Relaxed structures: SrAg2BiF8

One point defect at a time was put into SrAg2BiF8: F vacancy (next to 1 Ag); Bi-on-Ag antisite. The perfect cell has 36 atoms. Its lattice was held, and the atoms relaxed.

A neutral F vacancy (next to 1 Ag) in SrAg2BiF8 (P-1), 36-atom cell, relaxed in r2SCAN:
35
Lattice="-4.4516 -5.5561 0.0365 4.0826 0.6558 7.9613 -7.7443 5.6688 -0.0175" pbc="T T T"
Sr -4.236 -0.212 0.017
Sr -8.14 0.034 0.024
Sr -7.603 5.556 -0.007
F -2.03 -1.15 0.121
F -6.253 -1.608 0.158
F -3.844 1.487 1.836
F -4.782 -4.136 1.922
Ag -2.161 -2.517 1.905
Ag -5.853 2.903 1.86
F -8.046 1.588 1.957
Ag -6.355 -2.487 2.212
F -4.183 -1.202 2.292
F -7.512 4.527 2.275
F -8.255 -1.09 2.354
F -2.431 -3.836 3.693
F -2.021 -0.72 3.83
F -6.047 1.846 3.84
Bi -4.071 0.449 3.957
Bi 0.024 0.392 3.967
Bi -8.152 0.479 4.021
F -6.096 -0.73 4.137
F -1.937 1.935 4.157
F -5.725 4.886 4.277
F -4.155 1.844 5.809
F -0.573 -3.74 5.933
Ag -2.243 -2.257 5.892
F -0.198 -0.945 5.89
F -3.976 -0.826 5.859
F -3.644 4.799 5.922
F 0.428 1.748 5.966
Ag -1.722 3.317 6.021
Ag -5.887 3.404 6.032
F -1.99 1.959 7.833
F -6.068 2.168 7.937
F -1.567 4.742 7.927

A neutral F vacancy (next to 1 Ag) in SrAg2BiF8 (P-1), 36-atom cell, relaxed in PBEsol:
35
Lattice="-4.4886 -5.5896 0.0008 4.0926 0.7302 7.9765 -7.6841 5.6033 0.0002" pbc="T T T"
F -10.062 -1.501 0.036
Sr -4.236 -0.234 0.003
Sr -8.125 -0.007 0.007
Sr -7.538 5.501 0.016
F -6.232 -1.62 0.141
F -2.019 -1.121 0.158
F -3.877 1.467 1.836
F -4.842 -4.173 1.899
Ag -2.175 -2.515 1.902
F -8.058 1.548 1.941
Ag -5.823 2.86 1.858
Ag -6.355 -2.52 2.186
F -4.15 -1.221 2.267
F -8.179 -1.126 2.342
F -7.404 4.486 2.29
F -2.485 -3.875 3.637
F -1.998 -0.767 3.848
F -6.045 1.774 3.794
Bi -4.036 0.428 3.945
Bi -8.116 0.428 4.015
Bi 0.025 0.407 3.98
F -1.956 1.858 4.136
F -6.056 -0.793 4.15
F -5.632 4.836 4.329
F -4.182 1.837 5.786
F -0.661 -3.733 5.906
Ag -2.259 -2.239 5.902
F -0.147 -0.928 5.924
F -3.939 -0.813 5.888
F 0.391 1.795 5.943
Ag -1.653 3.342 6.027
F -3.542 4.808 5.976
Ag -5.829 3.406 6.056
F -1.981 2.002 7.807
F -6.057 2.172 7.902

A neutral Bi-on-Ag antisite in SrAg2BiF8 (P-1), 36-atom cell, relaxed in r2SCAN:
36
Lattice="-4.4516 -5.5561 0.0365 4.0826 0.6558 7.9613 -7.7443 5.6688 -0.0175" pbc="T T T"
F -2.115 -1.352 0.122
F -6.079 -1.31 0.079
F -10.199 -1.202 0.05
F -10.081 1.618 0.169
Ag -6.334 -2.616 1.948
Ag -5.87 3.07 1.921
F -4.219 -3.965 2.032
Bi -2.218 -2.601 1.972
F -3.991 1.542 2.036
F -8.131 1.659 2.027
F -4.052 -1.188 2.139
F -0.272 -1.222 2.09
F -8.137 -1.059 2.216
F -6.043 1.627 3.851
F -1.999 1.566 3.888
F -5.773 4.703 3.892
F -2.378 -3.936 4.002
F -2.04 -1.084 4.033
Bi -8.091 0.315 4.041
Bi -4.077 0.42 4.03
F -6.15 -0.964 4.135
Bi 0.001 0.334 4.054
F 0.033 1.84 5.702
F -4.024 1.88 5.734
F -7.979 1.929 5.772
Ag -5.919 3.318 5.902
F -4.071 -0.799 5.987
F -0.005 -0.8 5.967
F -3.838 4.78 5.958
Ag -2.149 -2.245 6.094
Ag -1.805 3.385 6.063
F 2.086 2.071 7.929
F -2.035 2.186 7.938
Sr -0.36 -4.854 7.963
Sr -4.007 0.701 7.962
Sr -0.033 0.801 7.955

A neutral Bi-on-Ag antisite in SrAg2BiF8 (P-1), 36-atom cell, relaxed in PBEsol:
36
Lattice="-4.4886 -5.5896 0.0008 4.0926 0.7302 7.9765 -7.6841 5.6033 0.0002" pbc="T T T"
F -6.056 -1.351 0.081
F -10.164 -1.264 0.068
F -2.107 -1.344 0.121
F -10.06 1.551 0.159
Ag -6.362 -2.686 1.892
Ag -5.834 3.037 1.938
F -4.242 -3.988 2.004
Bi -2.236 -2.608 1.958
F -3.998 1.513 2.012
F -8.103 1.588 2.018
F -4.054 -1.193 2.143
F -0.276 -1.213 2.096
F -8.083 -1.105 2.219
F -6.04 1.604 3.83
F -1.996 1.555 3.837
F -5.699 4.671 3.927
F -2.413 -3.937 3.971
F -2.032 -1.092 4.025
Bi -8.066 0.273 4.042
Bi 0.002 0.344 4.043
Bi -4.067 0.401 4.021
F -6.105 -0.976 4.174
F -4.035 1.865 5.734
F 0.005 1.852 5.696
F -7.953 1.89 5.773
Ag -5.871 3.297 5.917
F -4.019 -0.801 5.998
F 0.013 -0.784 5.975
F -3.76 4.78 6.009
Ag -2.134 -2.223 6.078
Ag -1.743 3.429 6.11
Sr -0.383 -4.81 7.948
F 2.092 2.124 7.92
F -2.024 2.204 7.926
Sr -3.973 0.711 7.967
Sr -0.021 0.844 7.953
